Relaxed structures: SrPtGa3

Films of SrPtGa3 with (100) faces were cut to different thicknesses. Each has the bulk's composition, and bare surfaces. The in-plane lattice was held at the bulk's, and all atoms relaxed.

SrPtGa3 (I4mm), relaxed in r2SCAN:
{"group": "I4mm", "cell": {"a": 4.373, "c": 10.682}, "sites": [["Ga", "2a", 0, 0, 0.3952], ["Ga", "4b", 0, 0.5, 0.2492], ["Pt", "2a", 0, 0, 0.6294], ["Sr", "2a", 0, 0, 0.9991]]}

The (100) surface of SrPtGa3 (I4mm), 6.5 Å film, relaxed in r2SCAN:
15
Lattice="10.6848 0 0 0 4.3715 0 0 0 17.3521" pbc="T T F"
Ga 2.548 0 6.32
Ga 9.551 2.186 6.443
Sr 5.342 2.186 6.509
Ga 8.092 0 6.565
Pt 1.37 2.186 6.591
Sr 0.099 0 8.676
Ga 4.167 0 8.676
Pt 6.663 0 8.676
Ga 2.741 2.186 8.676
Ga 8.026 2.186 8.676
Ga 8.092 0 10.787
Pt 1.37 2.186 10.761
Sr 5.342 2.186 10.843
Ga 9.551 2.186 10.909
Ga 2.548 0 11.032

The (100) surface of SrPtGa3 (I4mm), 6.5 Å film, relaxed in PBEsol:
15
Lattice="10.6324 0 0 0 4.3437 0 0 0 17.3521" pbc="T T F"
Ga 2.542 0 6.35
Ga 9.509 2.172 6.443
Ga 8.048 0 6.572
Pt 1.36 2.172 6.598
Sr 5.318 2.172 6.553
Sr 0.093 0 8.676
Ga 4.143 0 8.676
Pt 6.625 0 8.676
Ga 2.722 2.172 8.676
Ga 7.993 2.172 8.676
Ga 8.048 0 10.78
Pt 1.36 2.172 10.754
Sr 5.318 2.172 10.799
Ga 9.509 2.172 10.909
Ga 2.542 0 11.002

The (100) surface of SrPtGa3 (I4mm), 8.7 Å film, relaxed in r2SCAN:
20
Lattice="10.6848 0 0 0 4.3715 0 0 0 19.5281" pbc="T T F"
Ga 2.521 0 6.357
Ga 8.141 0 6.444
Ga 9.581 2.186 6.412
Sr 5.292 2.186 6.532
Pt 1.39 2.186 6.664
Pt 6.696 0 8.508
Ga 8.046 2.186 8.645
Sr 0.058 0 8.692
Ga 4.184 0 8.659
Ga 2.644 2.186 8.831
Ga 7.986 0 10.697
Sr 5.401 2.186 10.836
Ga 2.703 0 10.883
Ga 9.526 2.186 10.869
Pt 1.354 2.186 11.02
Pt 6.733 0 12.864
Sr 10.634 0 12.996
Ga 4.239 0 13.116
Ga 2.799 2.186 13.084
Ga 7.864 2.186 13.171

The (100) surface of SrPtGa3 (I4mm), 8.7 Å film, relaxed in PBEsol:
20
Lattice="10.6324 0 0 0 4.3437 0 0 0 19.5281" pbc="T T F"
Ga 2.523 0 6.388
Ga 8.1 0 6.449
Ga 9.558 2.172 6.406
Sr 5.242 2.172 6.581
Pt 1.396 2.172 6.69
Pt 6.648 0 8.495
Ga 7.999 2.172 8.62
Sr 0.063 0 8.69
Ga 4.158 0 8.69
Ga 2.629 2.172 8.861
Ga 7.945 0 10.668
Sr 5.379 2.172 10.838
Ga 9.474 2.172 10.838
Ga 2.683 0 10.908
Pt 1.332 2.172 11.034
Pt 6.712 0 12.838
Sr 10.558 0 12.947
Ga 4.241 0 13.122
Ga 2.784 2.172 13.079
Ga 7.84 2.172 13.14

The (100) surface of SrPtGa3 (I4mm), 10.9 Å film, relaxed in r2SCAN:
25
Lattice="10.6848 0 0 0 4.3715 0 0 0 21.7042" pbc="T T F"
Ga 2.525 0 6.235
Ga 9.539 2.186 6.418
Ga 8.079 0 6.464
Pt 1.363 2.186 6.535
Sr 5.35 2.186 6.468
Ga 4.203 0 8.612
Pt 6.713 0 8.608
Sr 0.056 0 8.668
Ga 2.674 2.186 8.654
Ga 8.03 2.186 8.691
Ga 2.683 0 10.852
Ga 7.947 0 10.852
Pt 1.419 2.186 10.852
Sr 5.352 2.186 10.852
Ga 9.592 2.186 10.852
Sr 0.056 0 13.036
Ga 8.03 2.186 13.013
Ga 4.203 0 13.092
Pt 6.713 0 13.096
Ga 2.674 2.186 13.05
Ga 8.079 0 15.24
Pt 1.363 2.186 15.169
Sr 5.35 2.186 15.237
Ga 9.539 2.186 15.286
Ga 2.525 0 15.469

The (100) surface of SrPtGa3 (I4mm), 10.9 Å film, relaxed in PBEsol:
25
Lattice="10.6324 0 0 0 4.3437 0 0 0 21.7042" pbc="T T F"
Ga 2.533 0 6.283
Ga 9.505 2.172 6.431
Ga 8.031 0 6.485
Sr 5.318 2.172 6.524
Pt 1.363 2.172 6.557
Ga 4.181 0 8.632
Pt 6.673 0 8.621
Sr 0.054 0 8.679
Ga 2.656 2.172 8.677
Ga 7.993 2.172 8.696
Ga 2.667 0 10.852
Ga 7.907 0 10.852
Pt 1.394 2.172 10.852
Sr 5.328 2.172 10.852
Ga 9.539 2.172 10.852
Sr 0.054 0 13.025
Ga 2.656 2.172 13.027
Ga 7.993 2.172 13.009
Ga 4.181 0 13.072
Pt 6.673 0 13.083
Pt 1.363 2.172 15.147
Ga 8.031 0 15.219
Sr 5.318 2.172 15.18
Ga 9.505 2.172 15.273
Ga 2.533 0 15.422

The (100) surface of SrPtGa3 (I4mm), 13.1 Å film, relaxed in r2SCAN:
30
Lattice="10.6848 0 0 0 4.3715 0 0 0 23.8802" pbc="T T F"
Ga 2.524 0 6.269
Ga 8.11 0 6.409
Ga 9.549 2.186 6.393
Sr 5.315 2.186 6.458
Pt 1.364 2.186 6.594
Pt 6.711 0 8.52
Ga 4.204 0 8.601
Ga 8.034 2.186 8.637
Sr 0.051 0 8.668
Ga 2.688 2.186 8.711
Ga 7.956 0 10.741
Ga 2.683 0 10.835
Sr 5.347 2.186 10.847
Pt 1.397 2.186 10.898
Ga 9.569 2.186 10.859
Sr 0.005 0 13.033
Ga 4.227 0 13.022
Pt 6.74 0 12.982
Ga 8.025 2.186 13.045
Ga 2.613 2.186 13.14
Ga 2.692 0 15.243
Ga 8.03 0 15.17
Sr 5.394 2.186 15.212
Ga 9.547 2.186 15.279
Pt 1.368 2.186 15.36
Pt 6.706 0 17.286
Sr 10.657 0 17.423
Ga 4.207 0 17.487
Ga 2.768 2.186 17.472
Ga 7.866 2.186 17.611

The (100) surface of SrPtGa3 (I4mm), 13.1 Å film, relaxed in PBEsol:
30
Lattice="10.6324 0 0 0 4.3437 0 0 0 23.8802" pbc="T T F"
Ga 2.533 0 6.319
Ga 8.059 0 6.431
Ga 9.523 2.172 6.4
Sr 5.278 2.172 6.521
Pt 1.368 2.172 6.62
Pt 6.668 0 8.535
Ga 4.181 0 8.64
Ga 8 2.172 8.64
Sr 0.053 0 8.682
Ga 2.671 2.172 8.741
Ga 7.913 0 10.743
Ga 2.667 0 10.859
Pt 1.38 2.172 10.911
Sr 5.315 2.172 10.858
Ga 9.521 2.172 10.851
Ga 4.205 0 13.029
Pt 6.696 0 12.969
Sr 10.631 0 13.022
Ga 7.983 2.172 13.021
Ga 2.596 2.172 13.137
Ga 7.988 0 15.139
Ga 2.684 0 15.24
Sr 5.37 2.172 15.198
Ga 9.497 2.172 15.24
Pt 1.352 2.172 15.345
Pt 6.685 0 17.26
Sr 10.594 0 17.359
Ga 2.743 2.172 17.449
Ga 4.207 0 17.48
Ga 7.85 2.172 17.561
